Hf4CdAlC2 (P-6m2)

Hf4CdAlC2 was derived from Ti4CdAlC2 (P-6m2; itself made from Ti2AlC by substitution) by replacing Ti by Hf.

Method
The geometry is from PBE (Quantum ESPRESSO, 45 Ry cutoff) under symmetry constraints. Single-point runs followed with r2SCAN (VASP). Values from the machine-learned potential MACE-MPA-0 follow a separate relaxation.

Computing times, on virtual CPUs of a shared server
Method | k-points | One run
PBE (Quantum ESPRESSO) | 13×13×3 | 2.8 min on 6 CPUs
r2SCAN (VASP) | 13×13×3 | not given
MACE-MPA-0 | n/a | under 1 s on 1 CPU
One run is the wall time to compute the 8-atom cell from scratch, at fixed geometry with those k-points, plus any analysis of its bands, orbitals and charges, which differs between methods.

The density of states is a broadened average over interpolated bands, and can be 20% or more from the value at the Fermi level itself. The formation energy's elemental references include diamond-cubic C.

Structure
Hexagonal, P-6m2 (No. 187), with a = 3.285 Å, c = 14.769 Å
C 2h (1/3, 2/3, 0.2438)
Al 1a (0, 0, 0)
Hf 2i (2/3, 1/3, 0.1585), 2g (0, 0, 0.3273)
Cd 1f (2/3, 1/3, 1/2)

Properties
Method | Formation energy (eV/atom) | Volume per atom (Å³) | Bulk modulus (GPa) | Density of states at E_F (states/eV per atom)
PBE | −0.660 | 17.26 | n/a | 0.45
MACE-MPA-0 | −0.677 | 17.14 | 125 | n/a
r2SCAN | n/a | n/a | n/a | 0.38

It has no band gap in PBE, and the states at the Fermi level are mainly Hf d.

Stability
At 0 K, MACE-MPA-0 finds no imaginary vibration in a supercell of 32 atoms.